BSiGeP (P-4)

BSiGeP was derived from BSi2As (I-42d) by making a 2 + 2 superlattice of Si and Ge (001) planes (on the ordered crystal's own axes), then replacing As by P.

Structure relaxed by r2SCAN in the program VASP. Also run on that structure: the hybrid HSE06 (VASP). Relaxed separately: PBEsol (VASP).

Computing times, on virtual CPUs of a shared Intel Xeon server
Method | k-points | One run
r2SCAN (VASP) | 7×7×3 | not given
r2SCAN (GPAW) | 7×7×3 | 2.1 min on 4 CPUs
PBEsol (VASP) | 7×7×3 | not given
MS2 (VASP) | 7×7×3 | not given
TASK (VASP) | 7×7×3 | not given
HSE06 (VASP) | 4×4×2 | not given
One run is the wall time to compute the 16-atom cell from scratch, at fixed geometry with those k-points, plus any analysis of its bands, orbitals and charges, which differs between methods.

The formation energy's elemental references include orthorhombic P.

The crystal is tetragonal (P-4). Its primitive cell in extended XYZ format, in Å:
16
Lattice="5.0461 0 0 0 5.0461 0 0 0 10.0203" pbc="T T T"
B 0 2.523 2.416
B 2.523 0 7.604
B 0 0 0
B 2.523 2.523 5.01
Ge 3.791 3.534 3.724
Ge 3.534 1.255 6.296
Ge 1.255 1.512 3.724
Ge 1.512 3.791 6.296
Si 1.255 1.026 8.802
Si 1.026 3.791 1.219
Si 3.791 4.02 8.802
Si 4.02 1.255 1.219
P 2.523 0 2.439
P 0 2.523 7.582
P 2.523 2.523 0
P 0 0 5.01

Si has 2 B at 2.02 to 2.03 and 2 P at 2.30 to 2.31 Å; Ge has 2 B at 2.07 to 2.08 and 2 P at 2.35 Å.

At 0 K, the machine-learned potential PET-OMat-S finds no imaginary vibration in a supercell of 64 atoms.

Property | r2SCAN | HSE06 | PBEsol
Band gap (eV) | 0.51 | 0.92 | 0.21
Formation energy (eV/atom) | −0.107 | n/a | −0.085
Volume per atom (Å³) | 15.95 | n/a | 15.86
Harmonic-mean electron mass (m_e) | 0.306 | n/a | n/a
Harmonic-mean hole mass (m_e) | 0.25 | n/a | n/a

In r2SCAN the gap is nearly direct in this ordered cell; the valence edge is mainly B p and P p.